Relaxed structures: ZnTe

In ZnTe, a fraction x of the Zn atoms was replaced by Be. Every composition used one cell of 8 atoms with 4 of these sites, and the atoms and the lattice relaxed.

BeZn3Te4 (P-43m), relaxed in r2SCAN (VASP):
{"group": "P-43m", "cell": {"a": 6.002}, "sites": [["Be", "1a", 0, 0, 0], ["Te", "4e", 0.2393, 0.2393, 0.2393], ["Zn", "3c", 0, 0.5, 0.5]]}

BeZn3Te4 (P-43m), relaxed in OFR2 (VASP):
{"group": "P-43m", "cell": {"a": 5.955}, "sites": [["Be", "1a", 0, 0, 0], ["Te", "4e", 0.2397, 0.2397, 0.2397], ["Zn", "3c", 0, 0.5, 0.5]]}

BeZnTe2 (P-4m2), relaxed in OFR2 (VASP):
{"group": "P-4m2", "cell": {"a": 4.127, "c": 5.876}, "sites": [["Be", "1a", 0, 0, 0], ["Te", "2g", 0, 0.5, 0.7696], ["Zn", "1c", 0.5, 0.5, 0.5]]}

Be3ZnTe4 (P-43m), relaxed in r2SCAN (VASP):
{"group": "P-43m", "cell": {"a": 5.779}, "sites": [["Be", "3d", 0, 0, 0.5], ["Te", "4e", 0.2404, 0.2404, 0.7596], ["Zn", "1b", 0.5, 0.5, 0.5]]}

Be3ZnTe4 (P-43m), relaxed in OFR2 (VASP):
{"group": "P-43m", "cell": {"a": 5.745}, "sites": [["Be", "3d", 0, 0, 0.5], ["Te", "4e", 0.2406, 0.2406, 0.7594], ["Zn", "1b", 0.5, 0.5, 0.5]]}

BeTe (F-43m), relaxed in OFR2 (VASP):
{"group": "F-43m", "cell": {"a": 5.635}, "sites": [["Be", "4a", 0, 0, 0], ["Te", "4c", 0.25, 0.25, 0.25]]}
